Magnetic moments of MnFe2Ta2O8 (C2/c)

The starting structure is that of Mg2MnNb2O8 (C2/c), with Mg replaced by Fe, and Nb replaced by Ta.

Method
VASP relaxed the atoms and the lattice in PBE+U, with PBE PAW potentials (O, Mn_pv, Fe_pv, Ta_pv), a 520 eV cutoff, Gaussian smearing of 0.05 eV, U = 3.9 eV on Mn d, U = 5.3 eV on Fe d and 4×4×4 k-points along the computed cell's own vectors. r2SCAN was run once at that geometry, with no U, from the same starting spins. The spins are collinear and spin–orbit coupling is left out, so no moment has an orbital part. An atom's moment is the part within a sphere round it, so the atoms' moments needn't add up to the cell's. In a test, such moments on V to Ni lay typically 0.2 to 0.4 μB from measured ordered moments. In a test, a search of spin orders like the one below ended with antiparallel spins for three in four known antiferromagnets, and with parallel ones for seven in eight ferromagnets.

Computing times, on virtual CPUs of a shared Intel Xeon server
Method | k-points | Work | Runs | Total CPU time
PBE+U (VASP) | 4×4×4 | 1 cell of 26 atoms, relaxed | 6 | 53 h
r2SCAN (VASP) | 4×4×4 | 1 cell of 26 atoms, fixed geometry | 1 | 29 h
A total includes any relaxation, mostly from another method's geometry, and further runs for band edges, spin states, other properties or references, whose cells and meshes can differ.

The PBE+U formation energy is against the pure elements, each relaxed by the same method but with no U on Mn or Fe. It includes the fitted corrections of Wang et al. (2021) that the Materials Project uses: −0.687 eV for each O, −1.668 eV for each Mn and −2.256 eV for each Fe. In a test on known compounds, such values lay typically 0.05 eV per atom from measured enthalpies, and over 0.18 in one case of ten. It doesn't show whether the crystal is stable against other compounds.

Results
Property | Method and value
Net spin moment of the 26-atom cell | PBE+U gives 0.00 μB, r2SCAN gives 0.00 μB
Formation energy | PBE+U gives −2.615 eV/atom
Volume | PBE+U gives 12.11 Å³ per atom

In PBE+U the state given has antiparallel spins that cancel, and a gap at the computed k-points. Its spins started with sizes of 5 μB on Mn and 5 μB on Fe. The crystal was first relaxed from a start with parallel spins, and two other patterns of signs were then tried at that geometry. The lower lay 10 meV per atom of Fe or Mn below the first state, so it was relaxed in its turn and is the one given. The first had parallel spins, with a net moment of 26.00 μB for this cell. So small a difference leaves the true order open. The relaxation kept the symmetry of the atoms and their starting spins. Any distortions of under 0.02 Å were then averaged out.

Structure
The crystal is monoclinic (C2/c). Its 26-atom cell in extended XYZ format, in Å:
26
Lattice="9.7513 -3.0521 0.0151 9.7513 3.0521 0.0151 -0.0212 0 5.2901" pbc="T T T"
O 11.128 2.394 4.96
O 8.343 2.394 3.005
O 8.354 -2.394 0.36
O 11.138 -2.394 2.315
O 10.92 0.807 2.168
O 8.572 0.807 0.507
O 8.562 -0.807 3.152
O 10.909 -0.807 4.813
O 3.548 -0.626 2.97
O 15.923 -0.626 4.995
O 13.466 -0.936 3.372
O 6.005 -0.936 4.593
O 6.016 0.936 1.948
O 13.476 0.936 0.727
O 3.558 0.626 0.325
O 15.934 0.626 2.35
Mn 9.746 -0.922 1.338
Mn 9.735 0.922 3.983
Fe 5.302 -0.821 1.3
Fe 14.19 -0.821 1.375
Fe 14.179 0.821 4.02
Fe 5.292 0.821 3.945
Ta 12.013 2.101 1.432
Ta 7.479 2.101 1.243
Ta 7.468 -2.101 3.888
Ta 12.002 -2.101 4.077

Spin moments in μB, in the same order of atoms:
PBE+U: −0.01 0.00 0.00 0.01 0.00 0.00 0.00 0.00 0.02 −0.02 −0.02 0.02 −0.02 0.02 −0.02 0.02 4.63 −4.63 3.72 −3.72 3.72 −3.72 0.00 0.00 0.00 0.00
r2SCAN: −0.01 −0.01 0.01 0.01 0.00 0.00 0.00 0.00 0.05 −0.04 −0.02 0.02 −0.02 0.02 −0.05 0.04 4.54 −4.55 3.59 −3.60 3.60 −3.59 −0.01 0.00 0.00 0.01